Relaxed structures: SiC

In strained SiC, one Si atom in 18 was replaced by Al, P or Ga. All runs used one cell of 36 atoms, in which the atoms and the lattice normal to the strained plane relaxed.

Al substituting for Si in SiC (P63mc), under -0.75% of biaxial strain in the (0001) plane, 1 in 18, relaxed in PBEsol:
{"group": "R3m", "cell": {"a": 9.157, "c": 15.254}, "sites": [["Al", "3a", 0, 0, 0.2788], ["C", "3a", 0, 0, 0.0693], ["C", "3a", 0, 0, 0.4083], ["C", "3a", 0, 0, 0.7359], ["C", "9b", 0.1009, 0.5504, 0.9], ["C", "9b", 0.1098, 0.5549, 0.2366], ["C", "9b", 0.1111, 0.5555, 0.5691], ["C", "18c", 0.0006, 0.3334, 0.4021], ["Si", "3a", 0, 0, 0.6111], ["Si", "3a", 0, 0, 0.9447], ["Si", "9b", 0.1094, 0.5547, 0.7781], ["Si", "9b", 0.1107, 0.2213, 0.4456], ["Si", "9b", 0.1109, 0.5554, 0.4445], ["Si", "18c", 0.0001, 0.334, 0.9446]]}

P substituting for Si in SiC (P63mc), under -0.75% of biaxial strain in the (0001) plane, 1 in 18, relaxed in PBEsol:
{"group": "R3m", "cell": {"a": 9.157, "c": 15.121}, "sites": [["C", "3a", 0, 0, 0.0692], ["C", "3a", 0, 0, 0.3982], ["C", "3a", 0, 0, 0.7358], ["C", "9b", 0.1078, 0.2155, 0.2374], ["C", "9b", 0.1106, 0.2212, 0.5685], ["C", "9b", 0.111, 0.2219, 0.9026], ["C", "18c", 0.0005, 0.3337, 0.7363], ["P", "3a", 0, 0, 0.2781], ["Si", "3a", 0, 0, 0.6115], ["Si", "3a", 0, 0, 0.9445], ["Si", "9b", 0.1099, 0.5549, 0.1106], ["Si", "9b", 0.1107, 0.2214, 0.1109], ["Si", "9b", 0.1109, 0.2217, 0.778], ["Si", "18c", 0.0003, 0.3322, 0.9451]]}

Ga substituting for Si in SiC (P63mc), under -0.75% of biaxial strain in the (0001) plane, 1 in 18, relaxed in PBEsol:
{"group": "R3m", "cell": {"a": 9.157, "c": 15.274}, "sites": [["C", "3a", 0, 0, 0.0692], ["C", "3a", 0, 0, 0.4097], ["C", "3a", 0, 0, 0.7358], ["C", "9b", 0.0998, 0.5499, 0.8995], ["C", "9b", 0.1098, 0.5549, 0.2367], ["C", "9b", 0.1109, 0.5555, 0.5689], ["C", "18c", 0, 0.3341, 0.0686], ["Ga", "3a", 0, 0, 0.2801], ["Si", "3a", 0, 0, 0.6112], ["Si", "3a", 0, 0, 0.9447], ["Si", "9b", 0.1093, 0.5547, 0.7777], ["Si", "9b", 0.1108, 0.5554, 0.4444], ["Si", "9b", 0.1109, 0.2219, 0.4459], ["Si", "18c", 0, 0.3338, 0.9447]]}
